Relaxed structures: Si5Ge7N16

One point defect at a time was put into Si5Ge7N16: N vacancy (site 10 of 16); N vacancy (site 14 of 16). The perfect cell has 28 atoms. Its lattice was held, and the atoms relaxed.

Si5Ge7N16 (P1), relaxed in r2SCAN (VASP):
28
Lattice="0.0279 0.0043 5.8098 7.9949 -0.0086 0.0384 3.9899 6.9565 0.0245" pbc="T T T"
N 8.059 4.564 0.811
Ge 6.365 3.939 1.149
Si 9.41 3.549 1.202
Ge 8.25 6.358 1.152
N 6.695 2.149 1.362
N 6.492 6.913 1.356
N 10.67 4.737 1.468
N 9.199 2.7 2.712
N 5.786 4.504 2.817
N 9.099 6.592 2.768
Ge 7.642 1.725 2.869
Si 10.607 5.754 2.888
Ge 5.668 6.337 2.912
N 11.917 6.872 2.91
N 4.074 2.379 3.715
Ge 4.284 0.594 4.062
Ge 2.378 2.998 4.061
Si 5.425 3.388 4.094
N 2.517 0.108 4.344
N 10.708 4.788 4.297
N 6.694 2.218 4.362
N 5.193 0.317 5.637
N 5.211 4.253 5.588
N 1.785 2.393 5.723
N 8.048 0.107 5.789
Si 1.706 0.649 5.787
Si 6.685 1.184 5.765
Ge 3.674 5.258 5.756

Si5Ge7N16 (P1), relaxed in PBEsol (VASP):
28
Lattice="0.0286 0.0045 5.8171 8.0072 -0.0083 0.0395 3.9963 6.9666 0.0251" pbc="T T T"
N 8.069 4.573 0.808
Si 9.418 3.551 1.204
Ge 6.374 3.953 1.15
Ge 8.268 6.365 1.155
N 6.71 2.161 1.367
N 6.507 6.916 1.361
N 10.683 4.743 1.47
N 9.214 2.698 2.717
N 5.79 4.516 2.817
N 9.116 6.607 2.771
Ge 7.653 1.729 2.876
Si 10.627 5.762 2.895
Ge 5.679 6.349 2.919
N 11.939 6.886 2.92
N 4.078 2.379 3.714
Ge 4.296 0.597 4.067
Ge 2.382 2.995 4.065
Si 5.426 3.398 4.098
N 2.526 0.111 4.348
N 10.731 4.786 4.306
N 6.7 2.223 4.367
N 5.203 0.313 5.643
N 5.22 4.266 5.597
N 1.785 2.394 5.727
N 8.06 0.104 5.801
Si 1.711 0.646 5.796
Si 6.696 1.187 5.775
Ge 3.678 5.265 5.767

A neutral N vacancy (site 10 of 16) in Si5Ge7N16 (P1), 28-atom cell, spin-polarized, relaxed in r2SCAN (VASP):
27
Lattice="0.0279 0.0043 5.8098 7.9949 -0.0086 0.0384 3.9899 6.9565 0.0245" pbc="T T T"
N 8.033 4.54 0.867
Ge 6.331 3.954 1.146
Si 9.406 3.549 1.193
Ge 8.221 6.379 1.161
N 6.607 2.117 1.283
N 6.437 6.905 1.384
N 10.659 4.743 1.451
N 9.225 2.657 2.675
Ge 7.634 1.719 2.78
N 5.72 4.523 2.796
N 9.069 6.548 2.845
Si 10.593 5.746 2.885
N 11.9 6.875 2.916
Ge 5.677 6.364 2.956
N 4.116 2.333 3.803
Ge 2.394 2.944 4.054
Si 5.423 3.422 4.08
Ge 4.439 0.549 4.282
N 6.788 2.35 4.292
N 10.703 4.757 4.285
N 2.555 0.116 4.386
Si 6.742 1.253 5.617
N 5.217 4.29 5.572
N 1.762 2.386 5.717
Ge 3.662 5.25 5.742
N 8.022 0.107 5.754
Si 1.704 0.64 5.8

A neutral N vacancy (site 10 of 16) in Si5Ge7N16 (P1), 28-atom cell, spin-polarized, relaxed in PBEsol (VASP):
27
Lattice="0.0286 0.0045 5.8171 8.0072 -0.0083 0.0395 3.9963 6.9666 0.0251" pbc="T T T"
N 8.049 4.554 0.864
Ge 6.348 3.974 1.147
Ge 8.275 6.403 1.134
Si 9.411 3.547 1.2
N 6.62 2.132 1.297
N 6.465 6.901 1.376
N 10.679 4.735 1.466
N 9.227 2.654 2.687
Ge 7.638 1.713 2.795
N 5.735 4.533 2.8
N 9.111 6.605 2.829
Si 10.616 5.756 2.896
N 11.932 6.882 2.927
Ge 5.699 6.375 2.951
N 4.108 2.344 3.804
Ge 2.385 2.944 4.063
Si 5.421 3.432 4.088
Ge 4.439 0.561 4.255
N 6.775 2.334 4.309
N 10.712 4.759 4.301
N 2.564 0.122 4.381
Si 6.743 1.244 5.65
N 5.226 4.303 5.583
N 1.754 2.382 5.724
N 8.028 0.094 5.771
Si 1.707 0.632 5.807
Ge 3.661 5.247 5.758

A neutral N vacancy (site 14 of 16) in Si5Ge7N16 (P1), 28-atom cell, spin-polarized, relaxed in r2SCAN (VASP):
27
Lattice="0.0279 0.0043 5.8098 7.9949 -0.0086 0.0384 3.9899 6.9565 0.0245" pbc="T T T"
Si 1.745 0.714 0.046
N 8.053 4.587 0.822
Ge 6.367 3.924 1.121
Si 9.405 3.586 1.201
Ge 8.288 6.376 1.211
N 6.738 2.142 1.315
N 6.519 6.89 1.336
N 10.66 4.782 1.466
N 9.207 2.711 2.7
Ge 7.645 1.723 2.842
N 5.702 4.44 2.766
N 11.918 6.879 2.84
Si 10.589 5.793 2.908
N 9.046 6.589 2.865
Ge 5.707 6.31 2.955
N 4.02 2.31 3.739
Ge 2.376 3.051 4.046
Si 5.389 3.33 4.061
Ge 4.079 0.508 4.203
N 6.696 2.211 4.329
N 10.734 4.815 4.303
N 5.225 4.241 5.549
N 0.142 0.135 5.681
N 5.239 0.282 5.668
Si 6.714 1.176 5.72
N 1.78 2.437 5.705
Ge 3.712 5.271 5.762

A neutral N vacancy (site 14 of 16) in Si5Ge7N16 (P1), 28-atom cell, spin-polarized, relaxed in PBEsol (VASP):
27
Lattice="0.0286 0.0045 5.8171 8.0072 -0.0083 0.0395 3.9963 6.9666 0.0251" pbc="T T T"
Si 1.753 0.699 0.034
N 8.064 4.596 0.819
Ge 6.374 3.945 1.127
Si 9.413 3.581 1.198
Ge 8.305 6.382 1.215
N 6.751 2.159 1.321
N 6.531 6.89 1.342
N 10.671 4.784 1.467
N 9.225 2.703 2.703
Ge 7.654 1.728 2.849
N 5.708 4.459 2.773
N 11.933 6.893 2.838
Si 10.605 5.798 2.912
N 9.06 6.601 2.872
Ge 5.712 6.331 2.973
N 4.029 2.312 3.741
Ge 2.382 3.047 4.046
Si 5.394 3.344 4.069
Ge 4.101 0.512 4.212
N 6.706 2.22 4.338
N 10.756 4.814 4.31
N 5.234 4.26 5.56
N 0.14 0.13 5.689
N 5.252 0.279 5.68
Si 6.729 1.181 5.734
N 1.781 2.431 5.702
Ge 3.713 5.279 5.772
